Relaxed structures: Cu2CaGeTe4

The Cu and Ge atoms of Cu2CaGeTe4 were arranged in different patterns on the sites that they share. All patterns used one cell of 16 atoms with 6 of these sites, and the atoms and the lattice relaxed.

Cu2CaGeTe4 (Fmm2), relaxed in PBEsol (VASP):
{"group": "Fmm2", "cell": {"a": 9.148, "b": 9.149, "c": 11.309}, "sites": [["Ca", "4a", 0, 0, 0.9999], ["Cu", "8b", 0.25, 0.25, 0.25], ["Ge", "4a", 0, 0, 0.5], ["Te", "8c", 0, 0.2216, 0.3538], ["Te", "8d", 0.2217, 0, 0.6462]]}

Cu2CaGeTe4 (C2), relaxed in PBEsol (VASP):
{"group": "C2", "cell": {"a": 8.705, "b": 12.642, "c": 6.156, "beta": 134.98}, "sites": [["Ca", "2a", 0, 0, 0], ["Cu", "2a", 0, 0.5, 0], ["Cu", "2b", 0, 0.25, 0.5], ["Ge", "2b", 0, 0.75, 0.5], ["Te", "4c", 0.2149, 0.3645, 0.9913], ["Te", "4c", 0.2237, 0.6354, 0.4386]]}
